Crystal record: Ni2PGe (P-6m2)

This crystal was modelled from Co2PSb (P-6m2; itself made from Co2AsSb by substitution) by replacing Sb by Ge, then replacing Co by Ni.

How was it computed?
We optimised the atoms and lattice with plane-wave PBEsol in GPAW, keeping the symmetry. For comparison we relaxed it with the machine-learned potential MACE-MPA-0.

Computing times, on virtual CPUs of a shared server
Method | k-points | One run
PBEsol (GPAW) | 14×14×8 | 11 min on 2 CPUs
TPSS (VASP) | 14×14×8 | not given
MACE-MPA-0 | n/a | under 1 s on 1 CPU
One run is the wall time to compute the 4-atom cell from scratch, at fixed geometry with those k-points, plus any analysis of its bands, orbitals and charges, which differs between methods.

A machine-learned potential finds that this structure, once disturbed, distorts and gains at least 28 meV per atom. The density of states is a broadened average over interpolated bands, and can be 20% or more from the value at the Fermi level itself. The properties listed below are for a state with no moment on Ni. The formation energy's elemental references include orthorhombic P. The Fermi velocity is from interpolated bands, which at times puts it 10 to 20% too low.

Where are the atoms?
data_Ni2PGe
_symmetry_space_group_name_H-M 'P-6m2'
_symmetry_Int_Tables_number 187
_cell_length_a 3.48
_cell_length_b 3.48
_cell_length_c 4.897
_cell_angle_alpha 90
_cell_angle_beta 90
_cell_angle_gamma 120
loop_
_atom_site_label
_atom_site_fract_x
_atom_site_fract_y
_atom_site_fract_z
P1 0.6667 0.3333 0
Ni1 0 0 0.2402
Ge1 0.3333 0.6667 0.5

What does the calculation predict?
Property | PBEsol | MACE-MPA-0
Formation energy (eV/atom) | −0.422 | −0.337
Volume per atom (Å³) | 12.84 | 13.44
Bulk modulus (GPa) | n/a | 131
Density of states at E_F (states/eV per atom) | 0.53 | n/a
Mean Fermi velocity (10⁵ m/s) | 5.4 | n/a

It has no band gap in PBEsol, and the states at the Fermi level are mainly Ni d.

What is known of its stability?
At 0 K, MACE-MPA-0 finds it unstable, with imaginary vibration in a supercell of 32 atoms (down to 93i cm⁻¹).